Relaxed structures: SnSiGe2

In SnSiGe2, every Sn atom was replaced by Hf, Ta or Pb. Each began in the structure of SnSiGe2, and the atoms and the lattice relaxed within its symmetry.

PbSiGe2 (R3m), held on the lattice of SnSiGe2, relaxed in PBEsol (GPAW):
{"group": "R3m", "cell": {"a": 4.121, "c": 20.263}, "sites": [["Ge", "3a", 0, 0, 0.1157], ["Ge", "3a", 0, 0, 0.6333], ["Pb", "3a", 0, 0, 0.5016], ["Si", "3a", 0, 0, 0.9994]]}
